Crystal record: MgCuSe2 (Pmn21)

MgCuSe2 was derived from MgZnO2 (Pmn21; itself made from ZnO by substitution) by replacing O by Se, then replacing Zn by Cu.

We optimised the atoms and lattice with plane-wave PBEsol in VASP, keeping the symmetry. For comparison we relaxed it with the machine-learned potential PET-OMat-S.

Computing times, on virtual CPUs of a shared server
Method | k-points | One run
PBEsol (VASP) | 9×5×6 | 3.4 min on 1 CPU
PET-OMat-S | n/a | under 1 s on 1 CPU
One run is the wall time to compute the 8-atom cell from scratch, at fixed geometry with those k-points, plus any analysis of its bands, orbitals and charges, which differs between methods.

The density of states is a broadened average over interpolated bands, and can be 20% or more from the value at the Fermi level itself.

The crystal is orthorhombic (Pmn21). Its primitive cell in POSCAR format:
MgCuSe2
1.0
4.0055 0 0
0 6.9831 0
0 0 6.5375
Se Mg Cu
4 2 2
Direct
0.5 0.5561 0.1359
0.5 0.8975 0.6086
0 0.1025 0.1086
0 0.4439 0.6359
0.5 0.9051 0.9987
0 0.0949 0.4987
0.5 0.572 0.4961
0 0.428 0.9961

Property | Method and value
Formation energy (eV/atom) | PBEsol gives −0.573, PET-OMat-S gives −0.609
Volume per atom (Å³) | PBEsol gives 22.86, PET-OMat-S gives 23.76
Bulk modulus (GPa) | PET-OMat-S gives 53
Density of states at E_F (states/eV per atom) | PBEsol gives 0.63

It has no band gap in PBEsol, and the states at the Fermi level are mainly Se p and Cu d.

At 0 K, PET-OMat-S finds no imaginary vibration in a supercell of 32 atoms.